Tb2V5Co6Ni6 (R-3m)

The starting structure is that of Y2Mn5Co12 (R-3m), with Y replaced by Tb, Mn replaced by V, and the Co on one of its sites replaced by Ni.

Method
VASP relaxed the atoms and the lattice in PBE, with PBE PAW potentials (V_pv, Co, Ni_pv, Tb_3), a 520 eV cutoff, Gaussian smearing of 0.1 eV and 4×4×4 k-points along the computed cell's own vectors. The spins are collinear and spin–orbit coupling is left out, so no moment has an orbital part. An atom's moment is the part within a sphere round it, so the atoms' moments needn't add up to the cell's.

Computing times, on virtual CPUs of a shared Intel Xeon server
Method | k-points | Work | Runs | Total CPU time
PBE (VASP) | 4×4×4 | 1 cell of 19 atoms, relaxed | 3 | 2.6 h
A total includes any relaxation, mostly from another method's geometry, and further runs for band edges, spin states, other properties or references, whose cells and meshes can differ.

The 4f electrons of Tb are frozen in the core, as in Tb³⁺, so no computed moment includes theirs. By Hund's rules the free ion has 9 μB, from spin and orbit together, and a crystal's field can lower that. The PBE formation energy is against the pure elements, each relaxed by the same method, and has no fitted corrections. In a test on known compounds, such values lay typically 0.05 eV per atom from measured enthalpies, and over 0.18 in one case of ten. It doesn't show whether the crystal is stable against other compounds.

Structure
The crystal is trigonal (R-3m). Its 19-atom cell in fractional coordinates:
a, b, c = 6.361, 6.361, 6.361 Å; α, β, γ = 81.63°, 81.63°, 81.63°
V 0 0 0.5
V 0 0.5 0
V 0.5 0 0
V 0.907 0.907 0.907
V 0.093 0.093 0.093
Co 0.337 0.337 0.8568
Co 0.337 0.8568 0.337
Co 0.8568 0.337 0.337
Co 0.663 0.663 0.1432
Co 0.663 0.1432 0.663
Co 0.1432 0.663 0.663
Ni 0.3008 0.6992 0
Ni 0.6992 0 0.3008
Ni 0 0.3008 0.6992
Ni 0.3008 0 0.6992
Ni 0 0.6992 0.3008
Ni 0.6992 0.3008 0
Tb 0.6494 0.6494 0.6494
Tb 0.3506 0.3506 0.3506

Spin moments in μB, without the 4f electrons of Tb, in the same order of atoms:
PBE: 0.00 0.00 0.00 0.00 0.00 0.01 0.01 0.01 0.01 0.01 0.01 0.00 0.00 0.00 0.00 0.00 0.00 0.00 0.00

Results
Property | Method and value
Net spin moment of the 19-atom cell, without the 4f electrons of Tb | PBE gives 0.06 μB
Formation energy | PBE gives −0.161 eV/atom
Volume | PBE gives 13.15 Å³ per atom

In PBE the state given has no atom with a moment of 0.1 μB or more, and no gap or one of under 0.1 eV. Its spins started with sizes of 2.5 μB on V, 2.5 μB on Co and 1.5 μB on Ni. The crystal was relaxed from a start with parallel spins. No antiparallel start was tried, and one might keep its moments. The relaxation kept the symmetry of the atoms and their starting spins. Any distortions of under 0.02 Å were then averaged out.